Relaxed structures: AlP

In strained AlP, one P atom in 16 was replaced by Si or Se. All runs used one cell of 32 atoms, in which the atoms and the lattice normal to the strained plane relaxed.

Si substituting for P in AlP (Imm2), under -1% of biaxial strain in the (110) plane, 1 in 16, relaxed in PBEsol (Quantum ESPRESSO):
{"group": "Fmm2", "cell": {"a": 15.32, "b": 15.653, "c": 10.833}, "sites": [["Al", "8c", 0, 0.124, 0.3756], ["Al", "8c", 0, 0.1278, 0.8745], ["Al", "8d", 0.1241, 0, 0.6267], ["Al", "8d", 0.127, 0, 0.1281], ["Al", "16e", 0.1252, 0.2495, 0.1251], ["Al", "16e", 0.2494, 0.1251, 0.8766], ["P", "4a", 0, 0, 0.4992], ["P", "8b", 0.25, 0.25, 0.4989], ["P", "8c", 0, 0.2481, 0.499], ["P", "8d", 0.2488, 0, 0.4993], ["P", "16e", 0.1256, 0.1257, 0.7479], ["P", "16e", 0.1256, 0.1256, 0.2502], ["Si", "4a", 0, 0, 0.9976]]}

Se substituting for P in AlP (Imm2), under -1% of biaxial strain in the (110) plane, 1 in 16, relaxed in PBEsol (Quantum ESPRESSO):
{"group": "Fmm2", "cell": {"a": 15.32, "b": 15.627, "c": 10.833}, "sites": [["Al", "8c", 0, 0.1249, 0.3764], ["Al", "8c", 0, 0.1337, 0.8676], ["Al", "8d", 0.1254, 0, 0.6254], ["Al", "8d", 0.1334, 0, 0.1342], ["Al", "16e", 0.1251, 0.2497, 0.626], ["Al", "16e", 0.2496, 0.1252, 0.3758], ["P", "4a", 0, 0, 0.4994], ["P", "8b", 0.25, 0.25, 0.4993], ["P", "8c", 0, 0.2489, 0.5006], ["P", "8d", 0.2493, 0, 0.4973], ["P", "16e", 0.1245, 0.1261, 0.2498], ["P", "16e", 0.1262, 0.1246, 0.7484], ["Se", "4a", 0, 0, 0.9991]]}
